Relaxed structures: Al3PAsSb

Hydrostatic pressure was applied to Al3PAsSb. The atoms and the lattice relaxed at each pressure.

Al3PAsSb (C2221), relaxed in BEEF-vdW (VASP):
{"group": "C222_1", "cell": {"a": 5.841, "b": 17.398, "c": 5.828}, "sites": [["Al", "4a", 0.217, 0, 0.5], ["Al", "8c", 0.2352, 0.1686, 0.0267], ["As", "4b", 0, 0.2467, 0.75], ["P", "4b", 0, 0.0832, 0.25], ["Sb", "4b", 0, 0.4143, 0.25]]}

Al3PAsSb (C2221), at 1.5 GPa, relaxed in r2SCAN (VASP):
{"group": "C222_1", "cell": {"a": 5.747, "b": 17.128, "c": 5.736}, "sites": [["Al", "4a", 0.2173, 0, 0.5], ["Al", "8c", 0.2356, 0.1691, 0.0261], ["As", "4b", 0, 0.2467, 0.75], ["P", "4b", 0, 0.0835, 0.25], ["Sb", "4b", 0, 0.4142, 0.25]]}

Al3PAsSb (C2221), at 1.5 GPa, relaxed in PBEsol (VASP):
{"group": "C222_1", "cell": {"a": 5.74, "b": 17.098, "c": 5.731}, "sites": [["Al", "4a", 0.2174, 0, 0.5], ["Al", "8c", 0.2358, 0.1691, 0.0278], ["As", "4b", 0, 0.246, 0.75], ["P", "4b", 0, 0.0832, 0.25], ["Sb", "4b", 0, 0.4139, 0.25]]}

Al3PAsSb (C2221), at 1.5 GPa, relaxed in BEEF-vdW (VASP):
{"group": "C222_1", "cell": {"a": 5.798, "b": 17.268, "c": 5.786}, "sites": [["Al", "4a", 0.2169, 0, 0.5], ["Al", "8c", 0.2353, 0.1687, 0.0273], ["As", "4b", 0, 0.2465, 0.75], ["P", "4b", 0, 0.0832, 0.25], ["Sb", "4b", 0, 0.4142, 0.25]]}

Al3PAsSb (C2221), at 3 GPa, relaxed in r2SCAN (VASP):
{"group": "C222_1", "cell": {"a": 5.712, "b": 17.022, "c": 5.701}, "sites": [["Al", "4a", 0.2171, 0, 0.5], ["Al", "8c", 0.2357, 0.1692, 0.0267], ["As", "4b", 0, 0.2464, 0.75], ["P", "4b", 0, 0.0835, 0.25], ["Sb", "4b", 0, 0.4141, 0.25]]}

Al3PAsSb (C2221), at 3 GPa, relaxed in PBEsol (VASP):
{"group": "C222_1", "cell": {"a": 5.704, "b": 16.987, "c": 5.695}, "sites": [["Al", "4a", 0.2172, 0, 0.5], ["Al", "8c", 0.236, 0.1692, 0.0285], ["As", "4b", 0, 0.2456, 0.75], ["P", "4b", 0, 0.0832, 0.25], ["Sb", "4b", 0, 0.4138, 0.25]]}

Al3PAsSb (C2221), at 3 GPa, relaxed in BEEF-vdW (VASP):
{"group": "C222_1", "cell": {"a": 5.759, "b": 17.151, "c": 5.747}, "sites": [["Al", "4a", 0.2166, 0, 0.5], ["Al", "8c", 0.2354, 0.1688, 0.0278], ["As", "4b", 0, 0.2462, 0.75], ["P", "4b", 0, 0.0832, 0.25], ["Sb", "4b", 0, 0.4142, 0.25]]}

Al3PAsSb (C2221), at 4.5 GPa, relaxed in r2SCAN (VASP):
{"group": "C222_1", "cell": {"a": 5.679, "b": 16.923, "c": 5.669}, "sites": [["Al", "4a", 0.2169, 0, 0.5], ["Al", "8c", 0.2358, 0.1693, 0.0272], ["As", "4b", 0, 0.2462, 0.75], ["P", "4b", 0, 0.0835, 0.25], ["Sb", "4b", 0, 0.414, 0.25]]}

Al3PAsSb (C2221), at 4.5 GPa, relaxed in PBEsol (VASP):
{"group": "C222_1", "cell": {"a": 5.67, "b": 16.885, "c": 5.661}, "sites": [["Al", "4a", 0.217, 0, 0.5], ["Al", "8c", 0.2363, 0.1692, 0.0293], ["As", "4b", 0, 0.2452, 0.75], ["P", "4b", 0, 0.0832, 0.25], ["Sb", "4b", 0, 0.4137, 0.25]]}

Al3PAsSb (C2221), at 4.5 GPa, relaxed in BEEF-vdW (VASP):
{"group": "C222_1", "cell": {"a": 5.723, "b": 17.043, "c": 5.711}, "sites": [["Al", "4a", 0.2164, 0, 0.5], ["Al", "8c", 0.2356, 0.1689, 0.0283], ["As", "4b", 0, 0.2459, 0.75], ["P", "4b", 0, 0.0831, 0.25], ["Sb", "4b", 0, 0.4141, 0.25]]}
